Tetragonal Ti2MnFeCu2Al2 from first principles

This crystal was built from Ti2MnFePt2Al2 (P-4m2) by replacing Pt by Cu.

PBEsol: plane-wave DFT (VASP), gave the structure
MACE-MPA-0: machine-learned potential, relaxed for itself

Computing times, on virtual CPUs of a shared Intel Xeon server
Method | k-points | One run
PBEsol (VASP) | 9×9×7 | 3.4 min on 4 CPUs
MACE-MPA-0 | n/a | under 1 s on 1 CPU
One run is the wall time to compute the 8-atom cell from scratch, at fixed geometry with those k-points, plus any analysis of its bands, orbitals and charges, which differs between methods.

The formation energy's elemental references include antiferromagnetic fcc Mn. The density of states is a broadened average over interpolated bands, and can be 20% or more from the value at the Fermi level itself. The spins were started parallel, and another order may lie lower.

Formation energy (eV/atom): PBEsol gives −0.276, MACE-MPA-0 gives −0.275
Spin moment per atom (μB): PBEsol gives 0.02
Volume per atom (Å³): PBEsol gives 12.66, MACE-MPA-0 gives 13.20
Bulk modulus (GPa): MACE-MPA-0 gives 124
Density of states at E_F (states/eV per atom): PBEsol gives 0.74

It has no band gap in PBEsol, and the states at the Fermi level are mainly Ti d, Fe d and Mn d.

At 0 K, MACE-MPA-0 finds no imaginary vibration in a supercell of 64 atoms.

The crystal is tetragonal (P-4m2). Its primitive cell in fractional coordinates:
a, b, c = 4.146, 4.146, 5.894 Å; α, β, γ = 90°, 90°, 90°
Al 0 0.5 0.7505
Al 0.5 0 0.2495
Ti 0 0.5 0.2515
Ti 0.5 0 0.7485
Mn 0 0 0
Fe 0.5 0.5 0.5
Cu 0.5 0.5 0
Cu 0 0 0.5